Relaxed structures: Ba3HfTi2O9

Biaxial strain was applied to Ba3HfTi2O9 in the (010) plane. Positive strain is tensile. Indices refer to the conventional cell of the ordered crystal (Amm2). On the cubic axes of the simpler crystal in which Ti and Hf aren't told apart, (010) is of the type {110}. The atoms and the rest of the lattice relaxed, so that the only stress is the imposed one.

Ba3HfTi2O9 (Amm2), -0.75% biaxial strain in the (010) plane, relaxed in r2SCAN (VASP):
{"group": "Amm2", "cell": {"a": 11.955, "b": 5.823, "c": 5.787}, "sites": [["Ba", "2b", 0.5, 0, 0.0056], ["Ba", "4c", 0.1733, 0, 0], ["Hf", "2a", 0, 0, 0.4943], ["O", "2b", 0.5, 0, 0.4822], ["O", "4c", 0.1746, 0, 0.4855], ["O", "4d", 0, 0.2494, 0.7432], ["O", "8f", 0.3364, 0.2411, 0.7329], ["Ti", "4c", 0.3368, 0, 0.5211]]}

Ba3HfTi2O9 (Amm2), -0.75% biaxial strain in the (010) plane, relaxed in PBEsol (VASP):
{"group": "Amm2", "cell": {"a": 11.885, "b": 5.789, "c": 5.751}, "sites": [["Ba", "2b", 0.5, 0, 0.0062], ["Ba", "4c", 0.1737, 0, 0.0004], ["Hf", "2a", 0, 0, 0.4942], ["O", "2b", 0.5, 0, 0.4809], ["O", "4c", 0.1749, 0, 0.4843], ["O", "4d", 0, 0.2495, 0.7431], ["O", "8f", 0.3366, 0.242, 0.7337], ["Ti", "4c", 0.3369, 0, 0.5207]]}

Ba3HfTi2O9 (Amm2), -1.5% biaxial strain in the (010) plane, relaxed in r2SCAN (VASP):
{"group": "Amm2", "cell": {"a": 11.865, "b": 5.848, "c": 5.743}, "sites": [["Ba", "2b", 0.5, 0, 0.005], ["Ba", "4c", 0.1733, 0, 0.9996], ["Hf", "2a", 0, 0, 0.4943], ["O", "2b", 0.5, 0, 0.4815], ["O", "4c", 0.1747, 0, 0.485], ["O", "4d", 0, 0.2492, 0.7434], ["O", "8f", 0.3365, 0.2409, 0.734], ["Ti", "4c", 0.3368, 0, 0.5203]]}

Ba3HfTi2O9 (Amm2), -1.5% biaxial strain in the (010) plane, relaxed in PBEsol (VASP):
{"group": "Amm2", "cell": {"a": 11.795, "b": 5.815, "c": 5.708}, "sites": [["Ba", "2b", 0.5, 0, 0.0055], ["Ba", "4c", 0.1737, 0, 0.9999], ["Hf", "2a", 0, 0, 0.4943], ["O", "2b", 0.5, 0, 0.4802], ["O", "4c", 0.175, 0, 0.4837], ["O", "4d", 0, 0.2492, 0.7434], ["O", "8f", 0.3366, 0.2418, 0.7348], ["Ti", "4c", 0.337, 0, 0.5201]]}

Ba3HfTi2O9 (Amm2), -2.25% biaxial strain in the (010) plane, relaxed in r2SCAN (VASP):
{"group": "Amm2", "cell": {"a": 11.775, "b": 5.873, "c": 5.7}, "sites": [["Ba", "2b", 0.5, 0, 0.0044], ["Ba", "4c", 0.1733, 0, 0.9992], ["Hf", "2a", 0, 0, 0.4944], ["O", "2b", 0.5, 0, 0.4808], ["O", "4c", 0.1748, 0, 0.4844], ["O", "4d", 0, 0.249, 0.7437], ["O", "8f", 0.3365, 0.2407, 0.7349], ["Ti", "4c", 0.3369, 0, 0.5196]]}

Ba3HfTi2O9 (Amm2), -2.25% biaxial strain in the (010) plane, relaxed in PBEsol (VASP):
{"group": "Amm2", "cell": {"a": 11.705, "b": 5.842, "c": 5.664}, "sites": [["Ba", "2b", 0.5, 0, 0.0049], ["Ba", "4c", 0.1737, 0, 0.9995], ["Hf", "2a", 0, 0, 0.4945], ["O", "2b", 0.5, 0, 0.4793], ["O", "4c", 0.1751, 0, 0.4829], ["O", "4d", 0, 0.2489, 0.7438], ["O", "8f", 0.3366, 0.2415, 0.7358], ["Ti", "4c", 0.3371, 0, 0.5196]]}

Ba3HfTi2O9 (Amm2), -2.25% biaxial strain in the (010) plane, other dimensions held, relaxed in r2SCAN (VASP):
{"group": "Amm2", "cell": {"a": 11.775, "b": 5.801, "c": 5.7}, "sites": [["Ba", "2b", 0.5, 0, 0.0035], ["Ba", "4c", 0.1734, 0, 0.9987], ["Hf", "2a", 0, 0, 0.4942], ["O", "2b", 0.5, 0, 0.4822], ["O", "4c", 0.1748, 0, 0.4854], ["O", "4d", 0, 0.2492, 0.7436], ["O", "8f", 0.3364, 0.2425, 0.7357], ["Ti", "4c", 0.3368, 0, 0.5176]]}

Ba3HfTi2O9 (Amm2), -2.25% biaxial strain in the (010) plane, other dimensions held, relaxed in PBEsol (VASP):
{"group": "Amm2", "cell": {"a": 11.705, "b": 5.765, "c": 5.664}, "sites": [["Ba", "2b", 0.5, 0, 0.0038], ["Ba", "4c", 0.1737, 0, 0.9989], ["Hf", "2a", 0, 0, 0.4943], ["O", "2b", 0.5, 0, 0.4808], ["O", "4c", 0.1751, 0, 0.4841], ["O", "4d", 0, 0.2491, 0.7437], ["O", "8f", 0.3366, 0.2434, 0.7366], ["Ti", "4c", 0.337, 0, 0.5173]]}
